Relaxed structures from a DFT study of interstitial B in Sc2O3 (Ia-3)

They can include metastable forms and reference structures, such as a clean host or a free molecule. Learned potentials proposed many of the starting structures, and made any amorphous part.

A periodic cell (BO96Sc64, charge +3), relaxed in r2SCAN:
161
Lattice="-9.8336 -9.8336 0 -9.8336 0 -9.8336 0 -9.8336 -9.8336" pbc="T T T"
O -11.226 -11.132 -18.732
O -13.812 -13.38 -18.376
O -16.048 -15.711 -18.268
Sc -12.632 -14.771 -17.205
Sc -11.92 -9.861 -17.186
Sc -14.745 -12.316 -16.861
Sc -9.834 -7.361 -16.889
O -13.459 -10.776 -16.153
O -8.555 -8.878 -16.172
O -16.047 -13.821 -16.146
O -15.693 -18.285 -16.038
O -13.804 -16.164 -16.036
O -10.762 -11.228 -16.045
O -18.284 -16.044 -15.712
O -13.359 -13.473 -15.69
O -11.216 -8.523 -15.711
Sc -12.297 -16.877 -14.751
Sc -14.757 -14.765 -14.77
Sc -12.292 -11.939 -14.776
Sc -9.826 -9.823 -14.763
Sc -4.931 -9.834 -14.751
Sc -7.38 -7.732 -14.761
Sc -17.196 -12.65 -14.735
Sc -14.742 -9.858 -14.738
Sc -9.825 -4.922 -14.726
O -13.366 -18.387 -13.811
O -16.151 -16.052 -13.814
O -11.225 -13.461 -13.849
O -8.441 -11.122 -13.827
O -13.35 -8.556 -13.822
O -15.685 -13.372 -13.461
O -13.806 -11.24 -13.466
O -8.893 -8.446 -13.469
O -10.773 -6.327 -13.464
O -10.794 -16.138 -13.38
O -13.469 -15.687 -13.368
O -18.373 -13.824 -13.352
O -11.121 -10.77 -13.378
O -6.211 -8.898 -13.357
O -8.546 -13.82 -13.348
Sc -9.825 -12.273 -12.675
Sc -14.76 -17.215 -12.65
Sc -11.969 -14.685 -12.409
Sc -16.864 -14.777 -12.31
Sc -2.841 -9.875 -12.325
Sc -12.631 -9.832 -12.311
Sc -7.727 -9.839 -12.312
Sc -11.946 -4.935 -12.281
Sc -9.792 -17.291 -11.985
Sc -14.764 -12.288 -11.97
Sc -4.914 -12.321 -11.933
Sc -9.83 -7.388 -11.941
O -11.116 -18.742 -11.254
O -8.552 -15.75 -11.298
O -13.46 -13.845 -11.205
O -10.763 -13.367 -11.158
O -16.025 -10.795 -11.23
O -6.211 -10.794 -11.233
O -11.117 -8.922 -11.223
O -8.532 -5.882 -11.226
O -18.714 -11.253 -11.114
O -8.896 -11.247 -11.126
O -13.805 -8.457 -11.124
O -4.011 -8.498 -11.134
O -5.831 -6.304 -11.108
O -10.772 -3.547 -11.115
O -16.15 -13.465 -10.779
O -6.351 -13.488 -10.756
O -13.346 -11.134 -10.785
O -3.528 -11.136 -10.761
O -8.438 -8.57 -10.768
O -11.218 -6.228 -10.768
O -11.369 -15.996 -10.604
Sc -9.573 -14.655 -9.979
Sc -12.329 -12.607 -9.894
Sc -7.356 -11.929 -9.859
Sc -9.835 -9.843 -9.861
Sc -2.481 -8.023 -9.869
Sc -7.349 -16.904 -9.833
Sc -17.211 -11.952 -9.816
Sc -4.958 -9.884 -9.842
Sc -14.752 -9.838 -9.831
Sc -12.29 -7.744 -9.829
Sc -7.373 -7.05 -9.84
Sc -14.749 -4.941 -9.822
Sc -9.826 -4.937 -9.831
Sc -5.015 -4.848 -9.849
Sc -12.291 -2.831 -9.827
Sc -9.794 -0.049 -9.821
B -11.98 -15.417 -9.511
O -3.297 -6.165 -9.023
O -8.497 -13.408 -8.861
O -16.139 -8.565 -8.897
O -6.31 -8.565 -8.88
O -13.357 -6.228 -8.89
O -8.42 -3.654 -8.885
O -11.373 -14.398 -8.825
O -11.179 -11.283 -8.834
O -8.899 -16.107 -8.606
O -0.932 -8.469 -8.563
O -13.774 -13.371 -8.506
O -15.682 -11.241 -8.544
O -5.866 -11.248 -8.545
O -10.771 -8.501 -8.542
O -8.864 -6.34 -8.54
O -8.519 -10.732 -8.435
O -13.457 -8.927 -8.439
O -3.644 -8.899 -8.434
O -6.131 -5.879 -8.428
O -11.114 -3.999 -8.435
O -8.541 -0.963 -8.434
Sc -14.742 -7.392 -7.719
Sc -4.963 -7.443 -7.692
Sc -9.833 -2.49 -7.721
Sc -9.689 -12.138 -7.641
Sc -7.725 -14.771 -7.357
Sc -11.95 -9.853 -7.355
Sc -16.863 -9.838 -7.369
Sc -7.714 -4.937 -7.364
Sc -7.005 -9.842 -7.35
Sc -2.892 -4.873 -7.158
Sc -9.825 -7.406 -7.026
Sc -4.935 -2.44 -7.011
O -13.458 -10.786 -6.291
O -8.536 -8.923 -6.288
O -11.109 -5.885 -6.289
O -1.3 -5.797 -6.309
O -6.203 -3.988 -6.306
O -8.894 -13.359 -6.198
O -10.763 -11.231 -6.173
O -5.844 -8.44 -6.202
O -3.986 -6.305 -6.245
O -8.895 -3.555 -6.2
O -6.319 -1.294 -5.855
O -6.305 -11.131 -5.849
O -11.229 -8.565 -5.849
O -8.434 -6.231 -5.847
O -3.557 -3.612 -5.773
Sc -12.291 -11.935 -4.875
Sc -9.836 -9.844 -4.897
Sc -7.374 -7.743 -4.909
Sc -2.444 -7.041 -4.896
Sc -9.812 -4.943 -4.921
Sc -4.96 -4.928 -4.874
Sc -7.385 -2.816 -4.921
O -8.44 -11.134 -3.972
O -6.314 -6.225 -3.977
O -1.391 -3.639 -3.972
O -8.893 -8.451 -3.621
O -5.865 -3.539 -3.619
O -3.994 -1.407 -3.618
O -11.126 -10.783 -3.504
O -6.203 -8.913 -3.528
O -3.635 -5.876 -3.533
Sc -9.832 -12.315 -2.796
Sc -4.914 -7.397 -2.801
Sc -7.703 -9.874 -2.457
Sc -7.008 -4.932 -2.481
O -3.64 -3.999 -1.391
O -5.865 -6.329 -1.288
O -8.432 -8.579 -0.945

A periodic cell (BO48Sc32, charge +2, atomic moments summing to 0.6 μB), relaxed in r2SCAN:
81
Lattice="0 0 -9.8336 0 9.8336 0 9.8336 0 0" pbc="T T T"
Sc 7.325 2.093 -9.809
Sc 0.001 4.948 -9.812
Sc 0.028 9.805 -9.811
O 3.521 1.304 -8.94
O 6.296 3.623 -8.925
O 1.397 6.227 -8.949
O 8.437 8.52 -8.943
O 3.657 4.036 -8.562
O 5.854 6.32 -8.602
O 3.996 8.44 -8.599
O 6.182 0.915 -8.473
O 0.969 3.558 -8.494
O 8.545 5.877 -8.454
O 8.844 1.344 -8.407
O 1.297 8.869 -8.449
Sc 4.858 2.488 -7.754
Sc 0.022 7.352 -7.765
Sc 2.251 4.979 -7.494
Sc 7.654 9.698 -7.528
Sc 7.006 4.928 -7.422
Sc 2.847 9.817 -7.418
Sc 0.048 2.473 -7.076
Sc 4.931 7.382 -7.07
O 1.355 0.916 -6.343
O 4.09 1.3 -6.263
O 8.492 3.999 -6.349
O 3.648 5.892 -6.347
O 0.959 6.237 -6.25
O 8.893 8.485 -6.254
O 6.218 8.886 -6.322
O 5.805 3.547 -6.246
O 6.318 6.215 -5.891
O 3.521 8.523 -5.889
O 8.87 1.606 -5.314
O 0.868 3.26 -5.23
Sc 2.626 2.146 -5.066
Sc 7.216 2.857 -4.957
Sc 4.889 4.943 -4.959
Sc 9.738 5.068 -4.979
Sc 0.107 9.674 -4.978
Sc 2.484 7.017 -4.931
Sc 7.349 7.726 -4.922
Sc 4.903 9.791 -4.928
B 9.785 2.424 -4.449
O 6.298 1.281 -4.042
O 3.537 3.652 -4.009
O 8.387 6.176 -3.952
O 1.454 8.56 -3.954
O 3.964 6.32 -3.659
O 3.584 0.965 -3.575
O 0.771 1.502 -3.632
O 8.949 3.342 -3.632
O 6.23 3.979 -3.553
O 1.251 5.875 -3.558
O 5.881 8.438 -3.641
O 8.583 8.872 -3.554
Sc 4.903 2.456 -2.834
Sc 0.002 7.374 -2.774
Sc 7.057 0.007 -2.483
Sc 2.782 4.919 -2.493
Sc 2.13 0.015 -2.447
Sc 7.705 4.914 -2.425
Sc 4.915 7.384 -2.146
Sc 9.818 2.454 -1.888
O 6.219 5.863 -1.456
O 1.283 3.991 -1.36
O 3.621 8.916 -1.448
O 8.54 0.918 -1.308
O 5.868 1.404 -1.331
O 3.971 3.524 -1.345
O 8.895 6.295 -1.296
O 0.936 8.462 -1.291
O 3.53 6.214 -0.99
O 6.311 8.553 -0.975
O 1.395 1.288 -0.923
O 8.426 3.629 -0.91
Sc 4.939 4.922 -0.076
Sc 4.91 0.011 -0.05
Sc 2.496 2.832 -0.023
Sc 7.358 7.019 -0.045
Sc 2.481 7.728 -0.04

A periodic cell (BO48Sc32, charge +3), relaxed in HSE06:
81
Lattice="0 0 -9.8336 0 9.8336 0 9.8336 0 0" pbc="T T T"
Sc 2.43 2.784 -9.831
O 3.594 1.288 -8.903
O 6.257 3.646 -8.918
O 1.367 6.247 -8.893
O 8.412 8.489 -8.915
O 6.335 1.002 -8.494
O 0.867 3.54 -8.543
O 8.508 5.813 -8.461
O 5.826 6.296 -8.534
O 3.985 8.442 -8.545
O 3.579 3.966 -8.444
O 1.255 9.02 -8.296
O 9.44 0.936 -8.199
Sc 9.803 7.231 -7.786
Sc 4.914 2.506 -7.74
B 0.43 0.001 -7.377
Sc 3.014 0.001 -7.376
Sc 7.674 0 -7.375
Sc 2.092 4.917 -7.376
Sc 6.978 4.917 -7.376
Sc 9.802 2.603 -6.966
Sc 4.913 7.328 -7.012
O 9.444 8.9 -6.554
O 1.254 0.816 -6.459
O 8.508 4.021 -6.29
O 3.579 5.869 -6.308
O 6.336 8.831 -6.256
O 3.984 1.392 -6.207
O 5.826 3.538 -6.218
O 0.866 6.295 -6.209
O 1.367 3.588 -5.859
O 8.412 1.344 -5.837
O 6.257 6.188 -5.834
O 3.594 8.546 -5.849
Sc 4.925 0.025 -4.889
Sc 2.495 2.132 -4.897
Sc 7.335 2.829 -4.907
Sc 4.864 4.907 -4.916
Sc 9.805 4.923 -4.884
Sc 2.429 7.051 -4.921
Sc 9.773 0.088 -4.763
Sc 7.195 7.641 -4.765
O 6.289 1.289 -3.956
O 3.484 3.617 -3.981
O 8.419 6.212 -3.976
O 1.352 8.575 -3.955
O 0.958 1.437 -3.654
O 8.863 3.531 -3.613
O 3.937 6.304 -3.628
O 5.8 8.44 -3.598
O 8.486 8.88 -3.592
O 3.62 0.939 -3.544
O 6.162 3.984 -3.526
O 1.266 5.871 -3.534
Sc 4.877 2.487 -2.823
Sc 9.825 7.345 -2.815
Sc 2.131 0.001 -2.459
Sc 6.985 0 -2.459
Sc 2.775 4.917 -2.459
Sc 7.687 4.917 -2.459
Sc 9.825 2.49 -2.103
Sc 4.876 7.348 -2.096
O 1.266 3.964 -1.385
O 6.162 5.851 -1.392
O 3.62 8.895 -1.374
O 8.486 0.954 -1.327
O 5.8 1.395 -1.321
O 3.937 3.53 -1.291
O 8.862 6.302 -1.305
O 0.957 8.398 -1.265
O 1.352 1.26 -0.963
O 6.289 8.545 -0.962
O 8.418 3.621 -0.943
O 3.483 6.217 -0.938
Sc 7.195 2.192 -0.152
Sc 9.773 9.746 -0.155
Sc 4.864 4.928 -0.002
Sc 9.805 4.911 -0.035
Sc 7.334 7.005 -0.012
Sc 2.495 7.702 -0.022
Sc 4.925 9.81 -0.029

A periodic cell (BO48Sc32, charge +2, net moment 1 μB), relaxed in HSE06:
81
Lattice="0 0 -9.8336 0 9.8336 0 9.8336 0 0" pbc="T T T"
Sc 2.435 2.782 -9.826
Sc 4.869 4.927 -9.823
Sc 2.469 7.699 -9.829
O 3.618 1.296 -8.911
O 6.268 3.648 -8.918
O 1.336 6.253 -8.868
O 8.415 8.476 -8.915
O 6.354 0.99 -8.496
O 0.879 3.542 -8.545
O 8.487 5.747 -8.538
O 5.817 6.308 -8.525
O 3.985 8.443 -8.546
O 3.585 3.966 -8.439
O 1.287 9.073 -8.331
O 9.437 0.962 -8.22
Sc 4.94 2.512 -7.738
Sc 9.68 7.205 -7.683
B 0.466 0.049 -7.409
Sc 3.029 0.015 -7.381
Sc 2.086 4.933 -7.378
Sc 7.682 9.785 -7.361
Sc 7 4.979 -7.343
Sc 9.802 2.613 -6.971
Sc 4.894 7.337 -7.003
O 9.521 8.969 -6.579
O 1.287 0.882 -6.493
O 8.507 4.019 -6.287
O 3.571 5.865 -6.304
O 6.265 8.866 -6.27
O 3.997 1.403 -6.205
O 5.832 3.542 -6.213
O 0.915 6.289 -6.185
O 1.362 3.6 -5.854
O 8.413 1.343 -5.832
O 6.176 6.178 -5.798
O 3.566 8.549 -5.847
Sc 4.937 0.001 -4.886
Sc 2.493 2.132 -4.91
Sc 7.334 2.824 -4.908
Sc 4.842 4.892 -4.913
Sc 9.786 4.951 -4.897
Sc 2.425 7.048 -4.914
Sc 7.247 7.573 -4.85
Sc 9.774 0.085 -4.77
O 6.289 1.289 -3.956
O 3.469 3.61 -3.968
O 1.356 8.577 -3.953
O 8.402 6.188 -3.936
O 0.959 1.435 -3.661
O 8.859 3.523 -3.616
O 3.927 6.296 -3.616
O 5.802 8.444 -3.604
O 8.498 8.872 -3.605
O 3.616 0.941 -3.54
O 6.154 3.973 -3.52
O 1.257 5.872 -3.52
Sc 4.874 2.475 -2.818
Sc 9.818 7.347 -2.816
Sc 7.682 4.902 -2.451
Sc 2.136 9.832 -2.46
Sc 6.985 9.812 -2.484
Sc 2.771 4.918 -2.45
Sc 9.825 2.486 -2.107
Sc 4.878 7.355 -2.106
O 1.275 3.952 -1.391
O 6.157 5.846 -1.387
O 3.619 8.894 -1.369
O 8.493 0.942 -1.335
O 5.806 1.389 -1.32
O 3.943 3.529 -1.284
O 8.861 6.304 -1.313
O 0.956 8.393 -1.27
O 1.359 1.257 -0.968
O 6.294 8.537 -0.966
O 8.427 3.608 -0.948
O 3.476 6.216 -0.923
Sc 9.776 9.737 -0.151
Sc 7.205 2.184 -0.146
Sc 9.817 4.926 -0.037
Sc 7.336 6.989 -0.014
Sc 4.935 9.804 -0.031

A periodic cell (BO48Sc32, charge +1), relaxed in HSE06:
81
Lattice="0 0 -9.8336 0 9.8336 0 9.8336 0 0" pbc="T T T"
Sc 4.915 0.009 -9.832
Sc 7.336 2.09 -9.774
Sc 2.49 2.832 -9.829
Sc 0.01 4.953 -9.814
Sc 9.825 9.784 -9.77
O 1.367 6.258 -8.953
O 3.532 1.306 -8.891
O 6.313 3.63 -8.88
O 8.437 8.537 -8.867
O 0.933 3.533 -8.625
O 5.879 6.313 -8.557
O 8.904 1.393 -8.501
O 3.671 4 -8.509
O 3.982 8.459 -8.548
O 6.198 0.939 -8.429
O 8.553 5.861 -8.435
O 1.295 8.896 -8.415
Sc 4.902 2.474 -7.737
Sc 0.004 7.368 -7.73
Sc 2.225 5.019 -7.491
Sc 2.82 0.013 -7.366
Sc 7.715 0.004 -7.359
Sc 7.043 4.93 -7.378
Sc 0.067 2.493 -6.993
Sc 4.953 7.405 -7.037
O 8.572 3.974 -6.266
O 3.684 5.917 -6.326
O 6.215 8.901 -6.273
O 1.301 0.939 -6.248
O 3.993 1.403 -6.22
O 5.85 3.539 -6.222
O 1.685 3.733 -6.161
O 0.998 6.349 -6.237
O 8.882 8.413 -6.201
O 6.333 6.209 -5.866
O 3.536 8.566 -5.863
O 8.436 1.264 -5.832
Sc 2.48 2.24 -5.017
Sc 7.275 2.767 -4.986
Sc 0.163 4.89 -5.031
Sc 9.806 9.726 -4.978
Sc 4.888 0.003 -4.906
Sc 4.929 4.951 -4.926
Sc 2.498 7.049 -4.929
Sc 7.368 7.691 -4.894
B 0.15 2.605 -4.183
O 6.262 1.286 -3.977
O 3.553 3.667 -3.984
O 8.494 6.112 -3.985
O 1.397 8.582 -3.968
O 6.258 3.968 -3.557
O 1.322 5.859 -3.563
O 3.993 6.321 -3.628
O 5.857 8.452 -3.615
O 3.528 0.996 -3.543
O 0.672 1.474 -3.54
O 8.904 3.211 -3.53
O 8.543 8.854 -3.525
Sc 4.9 2.463 -2.818
Sc 0.009 7.343 -2.815
Sc 2.817 4.926 -2.463
Sc 7.021 9.832 -2.452
Sc 7.708 4.941 -2.441
Sc 2.12 9.808 -2.423
Sc 4.921 7.384 -2.108
Sc 9.788 2.423 -1.743
O 1.288 3.98 -1.39
O 6.228 5.865 -1.421
O 3.62 8.914 -1.407
O 8.51 0.892 -1.283
O 5.847 1.392 -1.29
O 3.99 3.547 -1.314
O 8.884 6.313 -1.299
O 0.941 8.439 -1.284
O 1.401 1.262 -0.9
O 8.409 3.645 -0.897
O 3.547 6.224 -0.939
O 6.298 8.547 -0.936
Sc 4.95 4.922 -0.026
Sc 7.38 7.037 0
Sc 2.468 7.745 -0.008

A periodic cell (BO48Sc32, net moment 1 μB), relaxed in HSE06:
81
Lattice="0 0 -9.8336 0 9.8336 0 9.8336 0 0" pbc="T T T"
Sc 2.437 2.807 -9.83
Sc 9.792 0.207 -9.745
O 3.6 1.31 -8.956
O 6.258 3.68 -8.934
O 1.372 6.27 -8.9
O 8.48 8.582 -8.902
O 8.606 1.683 -8.657
O 0.927 3.61 -8.599
O 5.871 6.325 -8.562
O 4.03 8.428 -8.581
O 6.162 0.938 -8.467
O 3.609 3.994 -8.471
O 8.534 5.871 -8.469
O 1.365 8.878 -8.158
Sc 4.944 2.492 -7.775
Sc 9.778 7.327 -7.692
B 0.823 0.266 -7.58
Sc 3.127 0.007 -7.399
Sc 7.784 0.06 -7.41
Sc 2.098 4.915 -7.398
Sc 7.026 4.918 -7.401
Sc 9.796 2.426 -7.198
Sc 4.966 7.364 -7.02
O 1.39 0.603 -6.285
O 8.536 4.007 -6.334
O 3.629 5.856 -6.324
O 6.244 8.909 -6.322
O 4.022 1.419 -6.215
O 5.867 3.54 -6.242
O 0.947 6.27 -6.214
O 8.877 8.388 -6.161
O 8.495 1.307 -5.858
O 1.389 3.528 -5.932
O 6.313 6.203 -5.868
O 3.622 8.523 -5.837
Sc 7.399 2.827 -4.956
Sc 2.482 2.097 -4.919
Sc 0.011 4.886 -4.945
Sc 4.915 4.914 -4.945
Sc 2.47 7.031 -4.932
Sc 7.381 7.709 -4.922
Sc 4.974 9.83 -4.905
Sc 9.782 9.796 -4.86
O 6.334 1.303 -4
O 3.511 3.618 -4.013
O 8.475 6.209 -3.992
O 1.396 8.532 -3.941
O 0.944 1.393 -3.674
O 8.892 3.539 -3.663
O 6.203 3.987 -3.558
O 3.987 6.301 -3.644
O 5.875 8.454 -3.631
O 3.634 0.943 -3.547
O 1.306 5.854 -3.548
O 8.552 8.876 -3.5
Sc 4.91 2.47 -2.847
Sc 0.027 7.378 -2.785
Sc 7.043 0.018 -2.468
Sc 2.813 4.919 -2.477
Sc 7.715 4.953 -2.5
Sc 2.101 0.009 -2.445
Sc 9.83 2.495 -2.149
Sc 4.92 7.388 -2.134
O 8.534 1.011 -1.431
O 5.815 1.378 -1.36
O 1.292 4.002 -1.415
O 6.197 5.885 -1.41
O 3.631 8.894 -1.412
O 3.98 3.549 -1.319
O 8.882 6.343 -1.308
O 0.951 8.495 -1.212
O 1.384 1.337 -0.992
O 8.434 3.695 -1.012
O 3.503 6.236 -0.961
O 6.329 8.558 -0.97
Sc 4.959 0.016 -0.05
Sc 7.28 2.221 -0.119
Sc 0 4.953 -0.044
Sc 4.893 4.954 -0.021
Sc 7.385 7.059 -0.019
Sc 2.474 7.73 -0.025

A periodic cell (BO48Sc32, charge -1), relaxed in HSE06:
81
Lattice="0 0 -9.8336 0 9.8336 0 9.8336 0 0" pbc="T T T"
Sc 2.405 2.78 -9.785
Sc 0.001 0.222 -9.684
O 3.66 1.327 -8.998
O 6.267 3.684 -8.938
O 1.377 6.264 -8.904
O 8.466 8.572 -8.912
O 8.635 1.694 -8.665
O 0.914 3.639 -8.589
O 5.863 6.329 -8.562
O 4.035 8.446 -8.59
O 6.196 0.945 -8.475
O 3.607 3.99 -8.46
O 8.531 5.876 -8.472
O 1.362 8.834 -8.164
Sc 4.964 2.491 -7.783
Sc 9.78 7.356 -7.694
B 0.835 0.278 -7.572
Sc 3.065 0.074 -7.455
Sc 7.828 0.063 -7.411
Sc 2.09 4.918 -7.396
Sc 7.029 4.927 -7.396
Sc 0.017 2.359 -7.203
Sc 4.951 7.393 -7.025
O 8.529 4.026 -6.322
O 3.624 5.861 -6.325
O 6.241 8.911 -6.324
O 1.41 0.567 -6.215
O 4.023 1.438 -6.232
O 5.866 3.548 -6.245
O 0.946 6.272 -6.213
O 8.849 8.347 -6.142
O 1.393 3.525 -5.925
O 6.298 6.208 -5.866
O 8.473 1.315 -5.836
O 3.609 8.527 -5.841
Sc 7.401 2.834 -4.961
Sc 0.007 4.881 -4.951
Sc 4.905 4.914 -4.951
Sc 4.964 0 -4.934
Sc 2.472 2.078 -4.925
Sc 2.468 7.038 -4.935
Sc 7.365 7.705 -4.914
Sc 9.779 9.79 -4.898
O 6.324 1.308 -4.003
O 3.507 3.615 -4.011
O 8.467 6.204 -3.987
O 1.391 8.521 -3.935
O 0.934 1.388 -3.67
O 8.89 3.538 -3.658
O 3.628 0.939 -3.555
O 6.197 3.991 -3.558
O 3.984 6.299 -3.642
O 5.859 8.462 -3.634
O 1.301 5.849 -3.543
O 8.547 8.87 -3.498
Sc 4.904 2.468 -2.848
Sc 0.024 7.383 -2.783
Sc 7.05 0.023 -2.477
Sc 2.806 4.909 -2.469
Sc 7.714 4.951 -2.498
Sc 2.094 0.003 -2.449
Sc 9.83 2.482 -2.149
Sc 4.915 7.392 -2.134
O 8.54 1.01 -1.427
O 5.825 1.379 -1.367
O 1.288 3.995 -1.405
O 6.191 5.881 -1.412
O 3.636 8.896 -1.414
O 3.983 3.549 -1.318
O 8.877 6.343 -1.309
O 0.962 8.486 -1.212
O 1.393 1.333 -1.011
O 8.432 3.696 -1.013
O 3.502 6.235 -0.959
O 6.335 8.554 -0.985
Sc 7.293 2.213 -0.12
Sc 4.982 0.01 -0.049
Sc 4.884 4.947 -0.02
Sc 0 4.957 -0.037
Sc 7.384 7.059 -0.016
Sc 2.473 7.736 -0.011

A periodic cell (BO48Sc32, charge +2, net moment 1 μB), relaxed in HSE06:
81
Lattice="0 0 -9.8336 0 9.8336 0 9.8336 0 0" pbc="T T T"
Sc 4.859 4.928 -9.818
O 3.604 1.287 -8.916
O 6.254 3.638 -8.911
O 1.373 6.25 -8.901
O 8.415 8.478 -8.9
O 3.983 8.441 -8.553
O 6.343 0.995 -8.493
O 0.867 3.541 -8.548
O 8.514 5.805 -8.46
O 5.824 6.299 -8.527
O 3.573 3.954 -8.436
O 1.261 9.037 -8.313
O 9.431 0.942 -8.207
Sc 9.808 7.23 -7.787
Sc 4.918 2.503 -7.734
B 0.436 0.013 -7.389
Sc 3.012 0.006 -7.384
Sc 2.1 4.923 -7.376
Sc 6.979 4.913 -7.377
Sc 7.659 9.806 -7.345
Sc 9.805 2.597 -6.972
Sc 4.92 7.344 -7.012
O 9.473 8.912 -6.57
O 1.256 0.834 -6.477
O 8.516 4.016 -6.295
O 3.585 5.874 -6.308
O 6.281 8.839 -6.252
O 3.961 1.414 -6.218
O 5.832 3.533 -6.213
O 0.881 6.291 -6.218
O 1.376 3.586 -5.871
O 6.267 6.175 -5.88
O 3.568 8.555 -5.858
O 8.407 1.333 -5.833
Sc 4.938 0.038 -4.909
Sc 2.492 2.139 -4.896
Sc 7.338 2.829 -4.906
Sc 4.898 4.941 -4.889
Sc 9.829 4.912 -4.885
Sc 2.433 7.053 -4.927
Sc 9.744 0.064 -4.755
Sc 7.112 7.521 -4.624
O 6.287 1.321 -3.963
O 3.485 3.628 -3.98
O 8.5 6.2 -4.006
O 1.344 8.573 -3.959
O 0.938 1.428 -3.663
O 8.861 3.534 -3.618
O 3.908 6.31 -3.634
O 5.704 8.59 -3.555
O 8.47 8.861 -3.554
O 3.604 0.964 -3.548
O 6.16 3.965 -3.523
O 1.279 5.866 -3.534
Sc 4.871 2.489 -2.826
Sc 9.832 7.345 -2.817
Sc 2.138 0 -2.465
Sc 6.968 0.013 -2.47
Sc 2.775 4.92 -2.46
Sc 7.656 4.972 -2.499
Sc 9.808 2.494 -2.109
Sc 4.958 7.306 -2.144
O 1.262 3.961 -1.388
O 3.628 8.894 -1.386
O 8.487 0.964 -1.317
O 5.795 1.398 -1.318
O 3.931 3.527 -1.286
O 6.17 5.796 -1.311
O 8.864 6.31 -1.309
O 0.963 8.4 -1.266
O 1.349 1.262 -0.971
O 6.309 8.534 -0.956
O 8.412 3.629 -0.945
O 3.494 6.21 -0.946
Sc 7.196 2.194 -0.152
Sc 9.768 9.743 -0.157
Sc 2.429 2.78 -0.001
Sc 9.796 4.911 -0.043
Sc 7.335 6.996 -0.003
Sc 2.515 7.7 -0.046
Sc 4.928 9.793 -0.042

A periodic cell (BO48Sc32, charge +3), relaxed in DD-RSH-CAM:
81
Lattice="0 0 -9.8336 0 9.8336 0 9.8336 0 0" pbc="T T T"
O 3.6 1.289 -8.901
O 6.25 3.643 -8.916
O 1.365 6.252 -8.893
O 8.418 8.483 -8.914
O 6.34 1.006 -8.501
O 0.873 3.544 -8.542
O 3.571 3.964 -8.451
O 8.507 5.815 -8.464
O 5.827 6.292 -8.529
O 3.979 8.444 -8.544
O 1.249 9.026 -8.291
O 9.447 0.924 -8.186
Sc 9.806 7.235 -7.787
Sc 4.911 2.507 -7.742
B 0.435 0 -7.376
Sc 3.008 0.001 -7.376
Sc 7.675 0.001 -7.376
Sc 2.087 4.916 -7.376
Sc 6.98 4.917 -7.376
Sc 9.805 2.599 -6.965
Sc 4.911 7.328 -7.01
O 9.447 8.91 -6.567
O 1.249 0.81 -6.462
O 8.507 4.018 -6.287
O 3.57 5.87 -6.302
O 6.341 8.829 -6.251
O 3.979 1.39 -6.207
O 5.827 3.542 -6.224
O 0.873 6.29 -6.21
O 1.365 3.582 -5.858
O 3.6 8.545 -5.851
O 8.418 1.351 -5.838
O 6.25 6.19 -5.836
Sc 4.924 0.024 -4.887
Sc 2.496 2.135 -4.892
Sc 7.336 2.831 -4.907
Sc 4.866 4.908 -4.917
Sc 9.804 4.925 -4.885
Sc 2.433 7.052 -4.916
Sc 9.774 0.083 -4.769
Sc 7.189 7.638 -4.763
O 6.284 1.295 -3.955
O 3.492 3.615 -3.977
O 8.42 6.215 -3.97
O 1.346 8.572 -3.949
O 0.961 1.428 -3.651
O 8.861 3.54 -3.61
O 3.935 6.296 -3.623
O 5.801 8.444 -3.593
O 8.482 8.876 -3.596
O 3.617 0.946 -3.549
O 6.164 3.98 -3.53
O 1.27 5.874 -3.54
Sc 4.877 2.486 -2.82
Sc 9.826 7.343 -2.813
Sc 2.136 0 -2.459
Sc 6.983 0 -2.459
Sc 2.773 4.917 -2.459
Sc 7.686 4.917 -2.459
Sc 9.825 2.492 -2.106
Sc 4.876 7.349 -2.098
O 1.269 3.961 -1.379
O 6.164 5.856 -1.388
O 3.617 8.889 -1.369
O 8.482 0.958 -1.323
O 5.801 1.39 -1.325
O 3.935 3.539 -1.295
O 8.861 6.295 -1.309
O 0.96 8.406 -1.267
O 1.346 1.263 -0.97
O 6.284 8.54 -0.963
O 8.421 3.619 -0.947
O 3.491 6.219 -0.941
Sc 7.19 2.196 -0.156
Sc 9.774 9.751 -0.15
Sc 2.433 2.782 -0.003
Sc 4.867 4.926 -0.001
Sc 9.804 4.91 -0.034
Sc 7.336 7.004 -0.011
Sc 2.496 7.699 -0.026
Sc 4.924 9.81 -0.031
